Relaxed structures: PbSnSTe

Biaxial strain was applied to PbSnSTe in the (001) plane. Positive strain is tensile. Indices refer to the conventional cell of the ordered crystal (Pmm2). The atoms and the rest of the lattice relaxed, so that the only stress is the imposed one.

PbSnSTe (Pmm2), unstable to distortion according to a learned potential, relaxed in LDA (VASP):
{"group": "Pmm2", "cell": {"a": 4.261, "b": 6.069, "c": 4.509}, "sites": [["Pb", "1d", 0.5, 0.5, 0.7552], ["S", "1c", 0.5, 0, 0.8021], ["Sn", "1a", 0, 0, 0.1771], ["Te", "1b", 0, 0.5, 0.2656]]}

PbSnSTe (Pmm2), unstable to distortion according to a learned potential, relaxed in PBE (CP2K):
{"group": "Pmm2", "cell": {"a": 4.398, "b": 6.244, "c": 4.694}, "sites": [["Pb", "1d", 0.5, 0.5, 0.7511], ["S", "1c", 0.5, 0, 0.8084], ["Sn", "1a", 0, 0, 0.1715], ["Te", "1b", 0, 0.5, 0.269]]}

PbSnSTe (Pmm2), -1% biaxial strain in the (001) plane, relaxed in LDA (VASP):
{"group": "Pmm2", "cell": {"a": 4.218, "b": 6.008, "c": 4.548}, "sites": [["Pb", "1d", 0.5, 0.5, 0.7552], ["S", "1c", 0.5, 0, 0.8013], ["Sn", "1a", 0, 0, 0.1765], ["Te", "1b", 0, 0.5, 0.267]]}

PbSnSTe (Pmm2), -1% biaxial strain in the (001) plane, relaxed in r2SCAN (VASP):
{"group": "Pmm2", "cell": {"a": 4.267, "b": 6.13, "c": 4.717}, "sites": [["Pb", "1d", 0.5, 0.5, 0.7508], ["S", "1c", 0.5, 0, 0.8152], ["Sn", "1a", 0, 0, 0.1714], ["Te", "1b", 0, 0.5, 0.2626]]}

PbSnSTe (Pmm2), -1% biaxial strain in the (001) plane, relaxed in PBE (CP2K):
{"group": "Pmm2", "cell": {"a": 4.353, "b": 6.181, "c": 4.736}, "sites": [["Pb", "1d", 0.5, 0.5, 0.7502], ["S", "1c", 0.5, 0, 0.8083], ["Sn", "1a", 0, 0, 0.1709], ["Te", "1b", 0, 0.5, 0.2705]]}

PbSnSTe (Pmm2), -0.5% biaxial strain in the (001) plane, relaxed in LDA (VASP):
{"group": "Pmm2", "cell": {"a": 4.24, "b": 6.039, "c": 4.528}, "sites": [["Pb", "1d", 0.5, 0.5, 0.7552], ["S", "1c", 0.5, 0, 0.8017], ["Sn", "1a", 0, 0, 0.1769], ["Te", "1b", 0, 0.5, 0.2662]]}

PbSnSTe (Pmm2), -0.5% biaxial strain in the (001) plane, relaxed in r2SCAN (VASP):
{"group": "Pmm2", "cell": {"a": 4.289, "b": 6.161, "c": 4.697}, "sites": [["Pb", "1d", 0.5, 0.5, 0.7513], ["S", "1c", 0.5, 0, 0.8153], ["Sn", "1a", 0, 0, 0.1714], ["Te", "1b", 0, 0.5, 0.262]]}

PbSnSTe (Pmm2), -0.5% biaxial strain in the (001) plane, relaxed in PBE (CP2K):
{"group": "Pmm2", "cell": {"a": 4.375, "b": 6.212, "c": 4.714}, "sites": [["Pb", "1d", 0.5, 0.5, 0.7507], ["S", "1c", 0.5, 0, 0.8085], ["Sn", "1a", 0, 0, 0.1712], ["Te", "1b", 0, 0.5, 0.2695]]}

PbSnSTe (Pmm2), +0.5% biaxial strain in the (001) plane, relaxed in LDA (VASP):
{"group": "Pmm2", "cell": {"a": 4.282, "b": 6.099, "c": 4.49}, "sites": [["Pb", "1d", 0.5, 0.5, 0.7553], ["S", "1c", 0.5, 0, 0.8023], ["Sn", "1a", 0, 0, 0.1773], ["Te", "1b", 0, 0.5, 0.2651]]}

PbSnSTe (Pmm2), +0.5% biaxial strain in the (001) plane, relaxed in r2SCAN (VASP):
{"group": "Pmm2", "cell": {"a": 4.332, "b": 6.222, "c": 4.657}, "sites": [["Pb", "1d", 0.5, 0.5, 0.7527], ["S", "1c", 0.5, 0, 0.8155], ["Sn", "1a", 0, 0, 0.1709], ["Te", "1b", 0, 0.5, 0.2609]]}

PbSnSTe (Pmm2), +0.5% biaxial strain in the (001) plane, relaxed in PBE (CP2K):
{"group": "Pmm2", "cell": {"a": 4.419, "b": 6.274, "c": 4.674}, "sites": [["Pb", "1d", 0.5, 0.5, 0.7517], ["S", "1c", 0.5, 0, 0.809], ["Sn", "1a", 0, 0, 0.1716], ["Te", "1b", 0, 0.5, 0.2678]]}

PbSnSTe (Pmm2), +1% biaxial strain in the (001) plane, relaxed in LDA (VASP):
{"group": "Pmm2", "cell": {"a": 4.303, "b": 6.13, "c": 4.472}, "sites": [["Pb", "1d", 0.5, 0.5, 0.7555], ["S", "1c", 0.5, 0, 0.8026], ["Sn", "1a", 0, 0, 0.1773], ["Te", "1b", 0, 0.5, 0.2646]]}

PbSnSTe (Pmm2), +1% biaxial strain in the (001) plane, relaxed in r2SCAN (VASP):
{"group": "Pmm2", "cell": {"a": 4.354, "b": 6.253, "c": 4.638}, "sites": [["Pb", "1d", 0.5, 0.5, 0.7533], ["S", "1c", 0.5, 0, 0.8157], ["Sn", "1a", 0, 0, 0.1707], ["Te", "1b", 0, 0.5, 0.2604]]}

PbSnSTe (Pmm2), +1% biaxial strain in the (001) plane, relaxed in PBE (CP2K):
{"group": "Pmm2", "cell": {"a": 4.441, "b": 6.306, "c": 4.655}, "sites": [["Pb", "1d", 0.5, 0.5, 0.7521], ["S", "1c", 0.5, 0, 0.8093], ["Sn", "1a", 0, 0, 0.1716], ["Te", "1b", 0, 0.5, 0.267]]}

PbSnSTe (Pmm2), +1% biaxial strain in the (001) plane, other dimensions held, relaxed in LDA (VASP):
{"group": "Pmm2", "cell": {"a": 4.303, "b": 6.13, "c": 4.509}, "sites": [["Pb", "1d", 0.5, 0.5, 0.755], ["S", "1c", 0.5, 0, 0.8047], ["Sn", "1a", 0, 0, 0.1754], ["Te", "1b", 0, 0.5, 0.2649]]}

PbSnSTe (Pmm2), +1% biaxial strain in the (001) plane, other dimensions held, relaxed in r2SCAN (VASP):
{"group": "Pmm2", "cell": {"a": 4.354, "b": 6.253, "c": 4.677}, "sites": [["Pb", "1d", 0.5, 0.5, 0.7528], ["S", "1c", 0.5, 0, 0.8173], ["Sn", "1a", 0, 0, 0.1691], ["Te", "1b", 0, 0.5, 0.2608]]}

PbSnSTe (Pmm2), +1% biaxial strain in the (001) plane, other dimensions held, relaxed in PBE (CP2K):
{"group": "Pmm2", "cell": {"a": 4.441, "b": 6.306, "c": 4.695}, "sites": [["Pb", "1d", 0.5, 0.5, 0.7502], ["S", "1c", 0.5, 0, 0.8111], ["Sn", "1a", 0, 0, 0.1699], ["Te", "1b", 0, 0.5, 0.2688]]}
